Relaxed structures: TiMo2NbC4

Films of TiMo2NbC4 with (010) faces were cut to different thicknesses. Each has the bulk's composition, and bare surfaces. Indices refer to the conventional cell of the ordered crystal (C2/m). On the hexagonal axes of the simpler crystal in which Ti and Nb aren't told apart, (010) is of the type {11-20}. The in-plane lattice was held at the bulk's, and all atoms relaxed.

TiMo2NbC4 (C2/m), relaxed in PBEsol:
{"group": "C2/m", "cell": {"a": 10.184, "b": 3.067, "c": 5.343, "beta": 99.79}, "sites": [["C", "4i", 0.1194, 0, 0.8759], ["C", "4i", 0.1297, 0.5, 0.3739], ["Mo", "4i", 0.2498, 0, 0.2299], ["Nb", "2c", 0, 0, 0.5], ["Ti", "2b", 0, 0.5, 0]]}

The (010) surface of TiMo2NbC4 (C2/m), 4.6 Å film, relaxed in r2SCAN:
24
Lattice="5.3803 0.0064 0 -1.7316 10.1105 0 0 0 16.0716" pbc="T T F"
C -0.052 3.777 6.434
C 3.701 6.34 6.434
C 1.827 1.336 6.507
C 1.822 8.781 6.508
Ti 0 0 6.64
Nb 1.824 5.059 6.622
Mo 3.679 2.581 6.721
Mo -0.03 7.536 6.722
Nb 2.69 0.003 8.036
C 4.543 1.262 8.036
Mo 0.986 2.477 8.035
C 2.752 3.808 8.035
Ti -0.866 5.055 8.036
C 0.897 6.309 8.036
Mo 2.663 7.64 8.037
C -0.894 8.855 8.036
Mo 3.678 2.581 9.35
Ti 0 0 9.432
Nb 1.824 5.058 9.449
Mo -0.03 7.536 9.35
C 1.827 1.336 9.564
C -0.052 3.777 9.638
C 3.701 6.34 9.638
C 1.822 8.781 9.565

The (010) surface of TiMo2NbC4 (C2/m), 4.6 Å film, relaxed in PBEsol:
24
Lattice="5.343 0 0 -1.7316 10.0354 0 0 0 16.0716" pbc="T T F"
C -0.047 3.742 6.45
C 1.824 1.325 6.499
C 3.658 6.294 6.45
C 1.788 8.71 6.499
Ti 0 -0.001 6.642
Nb 1.806 5.018 6.617
Mo 3.611 2.537 6.727
Mo 0.001 7.499 6.728
Nb 2.672 0 8.036
C 4.503 1.242 8.035
Mo 0.936 2.483 8.034
C 2.711 3.783 8.035
Ti -0.866 5.018 8.036
C 0.9 6.253 8.036
Mo 2.676 7.552 8.037
C -0.891 8.793 8.036
Mo 3.61 2.537 9.344
Mo 0.001 7.499 9.345
Ti 0 0.001 9.43
Nb 1.806 5.017 9.454
C 1.824 1.325 9.572
C -0.047 3.741 9.621
C 3.658 6.293 9.622
C 1.788 8.711 9.573

The (010) surface of TiMo2NbC4 (C2/m), 6.1 Å film, relaxed in r2SCAN:
32
Lattice="5.3803 0.0064 0 -1.7316 10.1105 0 0 0 17.6053" pbc="T T F"
C 1.849 1.349 6.469
C -0.055 3.783 6.485
C 3.704 6.334 6.485
C 1.8 8.768 6.469
Ti 0 0 6.606
Nb 1.824 5.058 6.647
Mo 3.644 2.573 6.768
Mo 0.005 7.544 6.768
Mo 0.906 2.499 7.848
Mo 2.743 7.618 7.848
Nb 2.69 0.003 7.897
C 4.539 1.247 7.968
C 2.712 3.805 8.023
Ti -0.866 5.055 7.997
C 0.937 6.312 8.023
C -0.89 8.87 7.968
Ti 0 0 9.608
C 1.802 1.256 9.583
C -0.024 3.815 9.637
C 3.673 6.302 9.637
C 1.846 8.861 9.583
Nb 1.824 5.058 9.708
Mo 3.609 2.563 9.757
Mo 0.04 7.554 9.757
Mo 0.871 2.488 10.837
Mo 2.778 7.629 10.837
Nb 2.69 0.003 10.958
Ti -0.866 5.055 10.999
C 4.57 1.279 11.121
C 2.666 3.713 11.136
C 0.983 6.404 11.136
C -0.921 8.838 11.121

The (010) surface of TiMo2NbC4 (C2/m), 6.1 Å film, relaxed in PBEsol:
32
Lattice="5.343 0 0 -1.7316 10.0354 0 0 0 17.6053" pbc="T T F"
C 1.852 1.346 6.483
C -0.048 3.743 6.49
C 3.659 6.292 6.49
C 1.759 8.689 6.483
Ti 0 0 6.635
Nb 1.806 5.018 6.641
Mo 3.594 2.533 6.766
Mo 0.018 7.502 6.766
Nb 2.672 0 7.945
Mo 0.889 2.492 7.935
Mo 2.722 7.544 7.935
C 4.499 1.235 8.001
C 2.69 3.777 8.028
Ti -0.866 5.018 8.005
C 0.921 6.259 8.028
C -0.887 8.8 8.001
Ti 0 0 9.601
C 1.787 1.241 9.578
C -0.022 3.783 9.604
C 3.633 6.253 9.604
C 1.825 8.794 9.578
Mo 3.588 2.526 9.671
Nb 1.806 5.018 9.66
Mo 0.023 7.509 9.67
Mo 0.883 2.485 10.839
Mo 2.728 7.551 10.839
Nb 2.672 0 10.965
Ti -0.866 5.018 10.97
C 4.525 1.274 11.115
C 2.625 3.672 11.123
C 0.986 6.364 11.123
C -0.913 8.761 11.115

The (010) surface of TiMo2NbC4 (C2/m), 7.7 Å film, relaxed in r2SCAN:
40
Lattice="5.3803 0.0064 0 -1.7316 10.1105 0 0 0 19.139" pbc="T T F"
C -0.05 3.779 6.412
C 3.699 6.338 6.412
C 1.85 1.329 6.475
C 1.798 8.788 6.475
Ti 0 0 6.643
Nb 1.824 5.058 6.582
Mo 3.662 2.573 6.722
Mo -0.013 7.544 6.722
Mo 0.923 2.516 7.827
Mo 2.725 7.601 7.827
Nb 2.69 0.003 7.948
C 4.533 1.261 8.012
C 2.731 3.803 7.992
Ti -0.866 5.055 7.968
C 0.918 6.314 7.992
C -0.884 8.856 8.012
Ti 0 0 9.57
C 1.798 1.287 9.57
Mo 3.696 2.561 9.57
C 0.008 3.795 9.57
Nb 1.824 5.058 9.57
C 3.641 6.322 9.57
Mo -0.047 7.556 9.57
C 1.85 8.83 9.57
C 4.533 1.261 11.127
C 2.731 3.803 11.147
C 0.918 6.314 11.147
C -0.884 8.856 11.127
Nb 2.69 0.003 11.191
Ti -0.866 5.055 11.171
Mo 0.923 2.516 11.312
Mo 2.725 7.601 11.312
Mo 3.662 2.573 12.417
Mo -0.013 7.544 12.417
Ti 0 0 12.496
Nb 1.824 5.058 12.557
C 1.85 1.329 12.664
C -0.05 3.779 12.727
C 3.699 6.338 12.727
C 1.798 8.788 12.664

The (010) surface of TiMo2NbC4 (C2/m), 7.7 Å film, relaxed in PBEsol:
40
Lattice="5.343 0 0 -1.7316 10.0354 0 0 0 19.139" pbc="T T F"
C -0.055 3.736 6.43
C 3.667 6.299 6.43
C 1.856 1.331 6.466
C 1.755 8.704 6.466
Nb 1.806 5.018 6.601
Ti 0 0 6.657
Mo 3.606 2.53 6.736
Mo 0.006 7.505 6.736
Mo 0.906 2.501 7.905
Mo 2.706 7.534 7.905
Nb 2.672 0 7.98
C 4.494 1.246 8.032
C 2.703 3.773 8.011
Ti -0.866 5.018 7.998
C 0.908 6.262 8.011
C -0.883 8.79 8.033
Ti 0 0 9.57
C 1.769 1.277 9.569
Mo 3.625 2.522 9.57
C 0.005 3.765 9.57
Nb 1.806 5.018 9.57
C 3.606 6.27 9.569
Mo -0.014 7.514 9.57
C 1.842 8.759 9.57
C 4.494 1.246 11.107
C 2.703 3.773 11.128
Ti -0.866 5.018 11.141
C 0.908 6.262 11.128
C -0.883 8.79 11.107
Nb 2.672 0 11.159
Mo 0.906 2.501 11.234
Mo 2.706 7.535 11.234
Mo 3.606 2.53 12.403
Mo 0.006 7.505 12.403
Ti 0 0 12.482
Nb 1.806 5.018 12.538
C 1.856 1.331 12.673
C -0.055 3.736 12.709
C 3.667 6.299 12.709
C 1.755 8.704 12.673
